Relaxed structures: Ni6InAs

In Ni6InAs, one In atom in 4 was replaced by Al or Hg. All runs used one cell of 32 atoms, in which the atoms and the lattice relaxed.

Al substituting for In in Ni6InAs (P4/mmm), 1 in 4, relaxed in PBEsol (VASP):
{"group": "I4/mmm", "cell": {"a": 7.179, "c": 14.349}, "sites": [["Al", "2a", 0, 0, 0], ["As", "4d", 0, 0.5, 0.25], ["As", "4e", 0, 0, 0.2501], ["In", "2b", 0, 0, 0.5], ["In", "4c", 0, 0.5, 0], ["Ni", "8f", 0.25, 0.25, 0.25], ["Ni", "8h", 0.243, 0.243, 0], ["Ni", "16n", 0, 0.2439, 0.1295], ["Ni", "16n", 0, 0.2517, 0.3674]]}

Hg substituting for In in Ni6InAs (P4/mmm), 1 in 4, relaxed in PBEsol (VASP):
{"group": "I4/mmm", "cell": {"a": 7.237, "c": 14.388}, "sites": [["As", "4d", 0, 0.5, 0.25], ["As", "4e", 0, 0, 0.2499], ["Hg", "2a", 0, 0, 0], ["In", "2b", 0, 0, 0.5], ["In", "4c", 0, 0.5, 0], ["Ni", "8f", 0.25, 0.25, 0.25], ["Ni", "8h", 0.2486, 0.2486, 0.5], ["Ni", "16n", 0, 0.2497, 0.367], ["Ni", "16n", 0, 0.2515, 0.1336]]}
